Relaxed structures: ScAg8Zn2

Films of ScAg8Zn2 with (110) faces were cut to different thicknesses. Each has the bulk's composition, and bare surfaces. Indices refer to the conventional cell of the ordered crystal (C2/m). The in-plane lattice was held at the bulk's, and all atoms relaxed.

ScAg8Zn2 (C2/m), relaxed in PBEsol:
{"group": "C2/m", "cell": {"a": 14.404, "b": 3.999, "c": 6.625, "beta": 108.65}, "sites": [["Ag", "4i", 0.0457, 0.5, 0.7277], ["Ag", "4i", 0.0987, 0, 0.4647], ["Ag", "4i", 0.1446, 0.5, 0.2067], ["Ag", "4i", 0.1822, 0, 0.9175], ["Sc", "2a", 0, 0, 0], ["Zn", "4i", 0.2242, 0.5, 0.6481]]}

The (110) surface of ScAg8Zn2 (C2/m), 4.0 Å film, relaxed in r2SCAN:
11
Lattice="6.7258 0.0551 0 -2.3851 7.1822 0 0 0 16.5828" pbc="T T F"
Ag 3.647 6.026 6.93
Ag -0.393 6.889 6.948
Ag -1.128 3.947 7.216
Zn 1.349 4.737 7.271
Ag 2.654 2.443 7.909
Sc 0.01 1.267 8.291
Ag 4.093 0.147 8.674
Zn 3.012 5.035 9.312
Ag -1.236 5.77 9.367
Ag 4.754 2.883 9.635
Ag 0.714 3.746 9.653

The (110) surface of ScAg8Zn2 (C2/m), 4.0 Å film, relaxed in PBEsol:
11
Lattice="6.6239 0.0485 0 -2.3553 7.0917 0 0 0 16.5828" pbc="T T F"
Ag 3.557 5.979 6.927
Ag -0.405 6.835 6.899
Ag -1.212 3.867 7.261
Zn 1.261 4.704 7.308
Ag 2.646 2.436 7.903
Sc 0.009 1.251 8.291
Ag 3.996 0.115 8.68
Zn 3.026 4.938 9.275
Ag -1.125 5.727 9.322
Ag 4.691 2.807 9.684
Ag 0.73 3.663 9.656

The (110) surface of ScAg8Zn2 (C2/m), 7.9 Å film, relaxed in r2SCAN:
22
Lattice="6.7258 0.0551 0 -2.3851 7.1822 0 0 0 20.5395" pbc="T T F"
Ag -0.351 7.149 6.659
Ag 3.67 6.058 7.052
Zn 1.218 4.856 7.386
Ag 5.404 3.947 7.642
Ag 2.788 2.63 7.881
Sc 0.027 1.441 8.194
Ag 4.084 0.133 8.564
Ag -0.923 6.181 9.126
Zn 3.262 4.856 9.438
Ag 0.724 3.773 9.817
Ag 4.71 2.509 10.047
Ag 2.047 1.348 10.492
Ag 6.033 0.084 10.722
Zn 1.11 6.183 11.102
Ag -1.431 4.803 11.413
Ag 2.673 3.724 11.975
Sc 0.004 2.361 12.345
Ag 3.969 1.227 12.658
Ag -1.032 7.092 12.897
Zn 3.154 6.183 13.153
Ag 0.702 4.981 13.488
Ag 4.723 3.89 13.881

The (110) surface of ScAg8Zn2 (C2/m), 7.9 Å film, relaxed in PBEsol:
22
Lattice="6.6239 0.0485 0 -2.3553 7.0917 0 0 0 20.5395" pbc="T T F"
Ag -0.335 7.041 6.679
Ag 3.606 5.952 7.064
Zn 1.184 4.798 7.391
Ag 5.305 3.862 7.66
Ag 2.725 2.583 7.906
Sc 0.011 1.388 8.197
Ag 4.025 0.118 8.593
Ag -0.927 6.084 9.122
Zn 3.212 4.79 9.452
Ag 0.692 3.711 9.802
Ag 4.635 2.476 10.062
Ag 2.017 1.325 10.477
Ag 5.959 0.091 10.738
Zn 1.084 6.103 11.087
Ag -1.401 4.761 11.418
Ag 2.626 3.683 11.946
Sc 0.016 2.365 12.342
Ag 3.927 1.219 12.634
Ag -1.009 7.031 12.879
Zn 3.112 6.096 13.149
Ag 0.69 4.941 13.475
Ag 4.631 3.852 13.861

The (110) surface of ScAg8Zn2 (C2/m), 11.9 Å film, relaxed in r2SCAN:
33
Lattice="6.7258 0.0551 0 -2.3851 7.1822 0 0 0 24.4961" pbc="T T F"
Ag 2.061 0.031 6.775
Ag 3.696 6.119 7.086
Zn 1.244 4.95 7.417
Ag -1.295 3.952 7.678
Ag 2.803 2.686 7.915
Sc 0.017 1.454 8.28
Ag 4.122 0.168 8.67
Ag -0.925 6.204 9.222
Zn 3.3 4.938 9.446
Ag 0.737 3.839 9.781
Ag 4.729 2.63 10.089
Ag 2.089 1.41 10.471
Ag 6.028 0.105 10.836
Zn 1.118 6.16 11.169
Ag -1.422 4.927 11.589
Ag 2.696 3.855 11.897
Sc 0.021 2.535 12.248
Ag 4.072 1.269 12.599
Ag 1.464 0.142 12.907
Zn 3.264 6.147 13.327
Ag 0.739 5.019 13.66
Ag 4.679 3.714 14.026
Ag 2.038 2.494 14.407
Ag 6.031 1.286 14.715
Zn 3.467 0.187 15.051
Ag -1.418 6.048 15.274
Ag 2.645 4.956 15.827
Sc 0.024 3.615 16.216
Ag 3.965 2.438 16.581
Ag 1.337 1.117 16.818
Zn 5.523 0.175 17.079
Ag 0.686 6.187 17.41
Ag 4.706 5.093 17.721

The (110) surface of ScAg8Zn2 (C2/m), 11.9 Å film, relaxed in PBEsol:
33
Lattice="6.6239 0.0485 0 -2.3553 7.0917 0 0 0 24.4961" pbc="T T F"
Ag -0.318 7.085 6.8
Ag 3.631 6.008 7.104
Zn 1.216 4.858 7.426
Ag -1.285 3.872 7.693
Ag 2.749 2.622 7.94
Sc 0.013 1.407 8.29
Ag 4.057 0.135 8.697
Ag -0.927 6.1 9.23
Zn 3.241 4.853 9.465
Ag 0.709 3.774 9.789
Ag 4.655 2.58 10.101
Ag 2.054 1.379 10.473
Ag 5.945 0.1 10.842
Zn 1.086 6.086 11.174
Ag -1.401 4.861 11.593
Ag 2.643 3.796 11.898
Sc 0.018 2.502 12.248
Ag 4.017 1.257 12.599
Ag 1.437 0.143 12.903
Zn 3.219 6.058 13.322
Ag 0.715 4.953 13.654
Ag 4.606 3.674 14.023
Ag 2.006 2.472 14.395
Ag 5.951 1.279 14.707
Zn 3.419 0.2 15.032
Ag -1.391 5.995 15.266
Ag 2.603 4.918 15.799
Sc 0.024 3.597 16.206
Ag 3.912 2.43 16.556
Ag 1.322 1.132 16.803
Zn 5.445 0.194 17.07
Ag 0.674 6.136 17.392
Ag 4.623 5.059 17.696
